Relaxed structures: MnNi2Al

The amount of Cr in MnNi2Al was varied, by putting it in place of one Mn atom in cells of 32 and 16 atoms. In each cell the atoms and the lattice relaxed.

Cr substituting for Mn in MnNi2Al (Fm-3m), 12.5% Cr, spin-polarized, relaxed in PBEsol (Quantum ESPRESSO):
{"group": "Fm-3m", "cell": {"a": 11.426}, "sites": [["Al", "8c", 0.25, 0.25, 0.25], ["Al", "24e", 0, 0, 0.2494], ["Cr", "4a", 0, 0, 0], ["Mn", "4b", 0, 0, 0.5], ["Mn", "24d", 0, 0.25, 0.25], ["Ni", "32f", 0.1248, 0.1248, 0.3752], ["Ni", "32f", 0.1254, 0.1254, 0.1254]]}

Cr substituting for Mn in MnNi2Al (Fm-3m), 25% Cr, spin-polarized, relaxed in PBEsol (Quantum ESPRESSO) (doubtful: the k-mesh, or the interpolation on it, may be too coarse):
{"group": "Pm-3m", "cell": {"a": 5.71}, "sites": [["Al", "1a", 0, 0, 0], ["Al", "3c", 0, 0.5, 0.5], ["Cr", "1b", 0.5, 0.5, 0.5], ["Mn", "3d", 0, 0, 0.5], ["Ni", "8g", 0.25, 0.25, 0.25]]}
